Relaxed structures: PtAg2H2

In PtAg2H2, a fraction x of the Ag atoms was replaced by Li. Every composition used one cell of 10 atoms with 4 of these sites, and the atoms and the lattice relaxed.

PtAg2H2 (C2/m), relaxed in PBEsol (GPAW):
{"group": "C2/m", "cell": {"a": 4.775, "b": 10.353, "c": 2.888, "beta": 127.12}, "sites": [["Ag", "4g", 0, 0.3483, 0], ["H", "4g", 0, 0.1622, 0], ["Pt", "2a", 0, 0, 0]]}

PtLi2H2 (I4/mmm), relaxed in PBEsol (GPAW):
{"group": "I4/mmm", "cell": {"a": 3.105, "c": 10.102}, "sites": [["H", "4e", 0, 0, 0.164], ["Li", "4e", 0, 0, 0.3598], ["Pt", "2a", 0, 0, 0]]}
